Orthorhombic CrFe from first principles

This crystal was derived from MnFe (Pmma) by replacing Mn by Cr.

Structure relaxed by PBEsol in our DFT code. Relaxed separately: the machine-learned potential PET-OMat-S.

Computing times, on virtual CPUs of a shared AMD EPYC server
Method | k-points | One run
PBEsol (our DFT code) | 10×15×9 | 73 s on 1 CPU
mBEEF (VASP) | 10×15×9 | not given
RPA@r2SCAN (VASP) | n/a | not given
PET-OMat-S | n/a | under 1 s on 1 CPU
PBEsol+DMFT (w2dynamics) | 22×14×12 | not given
One run is the wall time to compute the 4-atom cell from scratch, at fixed geometry with those k-points, plus any analysis of its bands, orbitals and charges, which differs between methods. The RPA's time for a cell covers about twenty starts of its program, on the primitive cell and several k-meshes, which count as one run. DMFT's k-points and times are for primitive cells, which can have fewer atoms, and one run covers its bands and all the iterations of its loop.

A machine-learned potential finds that this structure, once disturbed, distorts and gains at least 6 meV per atom. The Fermi velocity is from interpolated bands, which at times puts it 10 to 20% too low. The density of states is a broadened average over interpolated bands, and can be 20% or more from the value at the Fermi level itself. The spins were started parallel, and another order may lie lower.

The crystal is orthorhombic (Pmma). Its primitive cell in JSON:
{"lattice_angstrom": [[3.9649, 0.0, 0.0], [0.0, 2.5242, 0.0], [0.0, 0.0, 4.2212]], "species": ["Cr", "Cr", "Fe", "Fe"], "fractional": [[0.75, 0.0, 0.1891], [0.25, 0.0, 0.8109], [0.75, 0.5, 0.685], [0.25, 0.5, 0.315]]}

At 0 K, PBEsol finds it unstable, with imaginary vibration at the zone centre (down to 42i cm⁻¹). In PBEsol it is unstable against its elements. The RPA's numerical error is about 5 meV per atom in a crystal with a clear gap and 15 in one without, or at times three times that, so it doesn't resolve smaller differences. Its formation energies count from magnetic elements whose own energies can be 0.1 to 0.2 eV per atom off. In RPA@r2SCAN (VASP), at the PBEsol geometry and so with some strain energy, this crystal's formation energy from the elements is 0.222 eV/atom.

Property | Method and value
Formation energy (eV/atom) | PBEsol gives 0.108, PET-OMat-S gives 0.140
Spin moment per atom (μB) | PBEsol gives 0.07
Volume per atom (Å³) | PBEsol gives 10.56, PET-OMat-S gives 11.00
Density of states at E_F (states/eV per atom) | PBEsol gives 1.61
Highest phonon at Γ (cm⁻¹) | PBEsol gives 288, PET-OMat-S gives 277
Mean Fermi velocity (10⁵ m/s) | PBEsol gives 2.3

It has no band gap in PBEsol, and the states at the Fermi level are mainly Fe d and Cr d. r2SCAN in the program Quantum ESPRESSO has no result, as it failed a test of convergence. The hybrid HSE06 in our DFT code has no result, as its electronic state failed the program's own checks. Dynamical mean-field theory (PBEsol+DMFT in w2dynamics; U = 4.5 eV and J = 0.7 eV on Cr d; U = 6.6 eV and J = 0.82 eV on Fe d) describes the paramagnet at 600 K. Such results depend on U and J. The paramagnet is a Fermi liquid. It has a mass enhancement of 1.5 and no large unscreened d moment.